Relaxed structures: In7Bi

In In7Bi, every Bi atom was replaced by P, Sn or Sb. Each began in the structure of In7Bi, and the atoms and the lattice relaxed within its symmetry.

In7Bi (P-6m2), relaxed in PBEsol (GPAW):
{"group": "P-6m2", "cell": {"a": 6.619, "c": 5.527}, "sites": [["Bi", "1b", 0, 0, 0.5], ["In", "1e", "2/3", "1/3", 0], ["In", "3j", 0.1683, 0.3366, 0], ["In", "3k", 0.5006, 0.0011, 0.5]]}

In7Bi (P-6m2), relaxed in TPSS (VASP):
{"group": "P-6m2", "cell": {"a": 6.711, "c": 5.577}, "sites": [["Bi", "1b", 0, 0, 0.5], ["In", "1e", "2/3", "1/3", 0], ["In", "3j", 0.1681, 0.3362, 0], ["In", "3k", 0.5003, 0.0007, 0.5]]}

In7Bi (P-6m2), relaxed in PBE (SIESTA):
{"group": "P-6m2", "cell": {"a": 6.819, "c": 5.676}, "sites": [["Bi", "1b", 0, 0, 0.5], ["In", "1e", "2/3", "1/3", 0], ["In", "3j", 0.168, 0.3359, 0], ["In", "3k", 0.5006, 0.0012, 0.5]]}

In7P (P-6m2), unstable to distortion according to a learned potential, relaxed in PBEsol (GPAW):
{"group": "P-6m2", "cell": {"a": 6.435, "c": 5.352}, "sites": [["In", "1e", "2/3", "1/3", 0], ["In", "3j", 0.1615, 0.323, 0], ["In", "3k", 0.0007, 0.5004, 0.5], ["P", "1b", 0, 0, 0.5]]}

In7P (P-6m2), unstable to distortion according to a learned potential, relaxed in TPSS (VASP):
{"group": "P-6m2", "cell": {"a": 6.528, "c": 5.412}, "sites": [["In", "1e", "2/3", "1/3", 0], ["In", "3j", 0.1618, 0.3236, 0], ["In", "3k", 0.0005, 0.5002, 0.5], ["P", "1b", 0, 0, 0.5]]}

In7P (P-6m2), unstable to distortion according to a learned potential, relaxed in PBE (SIESTA):
{"group": "P-6m2", "cell": {"a": 6.638, "c": 5.481}, "sites": [["In", "1e", "2/3", "1/3", 0], ["In", "3j", 0.1609, 0.3218, 0], ["In", "3k", 0.0004, 0.5002, 0.5], ["P", "1b", 0, 0, 0.5]]}

In7Sn (P-6m2), relaxed in TPSS (VASP):
{"group": "P-6m2", "cell": {"a": 6.797, "c": 5.302}, "sites": [["In", "1e", "2/3", "1/3", 0], ["In", "3j", 0.1675, 0.335, 0], ["In", "3k", 0.5007, 0.0013, 0.5], ["Sn", "1b", 0, 0, 0.5]]}

In7Sn (P-6m2), relaxed in PBE (SIESTA):
{"group": "P-6m2", "cell": {"a": 6.684, "c": 5.762}, "sites": [["In", "1e", "2/3", "1/3", 0], ["In", "3j", 0.1658, 0.3317, 0], ["In", "3k", 0.5003, 0.0005, 0.5], ["Sn", "1b", 0, 0, 0.5]]}

In7Sb (P-6m2), relaxed in TPSS (VASP):
{"group": "P-6m2", "cell": {"a": 6.655, "c": 5.555}, "sites": [["In", "1e", "2/3", "1/3", 0], ["In", "3j", 0.1662, 0.3323, 0], ["In", "3k", 0.5003, 0.0006, 0.5], ["Sb", "1b", 0, 0, 0.5]]}

In7Sb (P-6m2), relaxed in PBE (SIESTA):
{"group": "P-6m2", "cell": {"a": 6.762, "c": 5.654}, "sites": [["In", "1e", "2/3", "1/3", 0], ["In", "3j", 0.1659, 0.3318, 0], ["In", "3k", 0.5004, 0.0009, 0.5], ["Sb", "1b", 0, 0, 0.5]]}
